Relaxed structures: FeB

In FeB, every B atom was replaced by Al or Ga. Each began in the structure of FeB, and the atoms and the lattice relaxed within its symmetry.

FeB (Cmcm), spin-polarized, relaxed in vdW-DF2 (VASP):
{"group": "Cmcm", "cell": {"a": 2.966, "b": 7.641, "c": 2.963}, "sites": [["B", "4c", 0, 0.4336, 0.25], ["Fe", "4c", 0, 0.1435, 0.25]]}

FeAl (Cmcm), spin-polarized, unstable to distortion according to a learned potential, relaxed in r2SCAN (our DFT code):
{"group": "Cmcm", "cell": {"a": 2.636, "b": 9.31, "c": 4.24}, "sites": [["Al", "4c", 0, 0.4115, 0.75], ["Fe", "4c", 0, 0.1505, 0.75]]}

FeAl (Cmcm), spin-polarized, unstable to distortion according to a learned potential, relaxed in PBEsol (our DFT code):
{"group": "Cmcm", "cell": {"a": 2.628, "b": 9.113, "c": 4.129}, "sites": [["Al", "4c", 0, 0.4101, 0.75], ["Fe", "4c", 0, 0.1489, 0.75]]}

FeAl (Cmcm), spin-polarized, unstable to distortion according to a learned potential, relaxed in LDA (VASP):
{"group": "Cmcm", "cell": {"a": 2.646, "b": 8.923, "c": 4.037}, "sites": [["Al", "4c", 0, 0.408, 0.75], ["Fe", "4c", 0, 0.1461, 0.75]]}

FeAl (Cmcm), spin-polarized, unstable to distortion according to a learned potential, relaxed in r2SCAN+rVV10 (our DFT code):
{"group": "Cmcm", "cell": {"a": 2.629, "b": 9.286, "c": 4.229}, "sites": [["Al", "4c", 0, 0.4116, 0.75], ["Fe", "4c", 0, 0.1508, 0.75]]}

FeAl (Cmcm), spin-polarized, unstable to distortion according to a learned potential, relaxed in HSE06 (our DFT code):
{"group": "Cmcm", "cell": {"a": 2.672, "b": 9.464, "c": 4.307}, "sites": [["Al", "4c", 0, 0.4105, 0.75], ["Fe", "4c", 0, 0.149, 0.75]]}

FeGa (Cmcm), spin-polarized, not the ground state, unstable to distortion according to a learned potential, relaxed in vdW-DF2 (VASP):
{"group": "Cmcm", "cell": {"a": 2.746, "b": 9.61, "c": 4.353}, "sites": [["Fe", "4c", 0, 0.1403, 0.75], ["Ga", "4c", 0, 0.4, 0.75]]}

FeGa (Cmcm), spin-polarized, not the ground state, unstable to distortion according to a learned potential, relaxed in LDA (VASP):
{"group": "Cmcm", "cell": {"a": 2.604, "b": 9.148, "c": 4.01}, "sites": [["Fe", "4c", 0, 0.1568, 0.75], ["Ga", "4c", 0, 0.4125, 0.75]]}
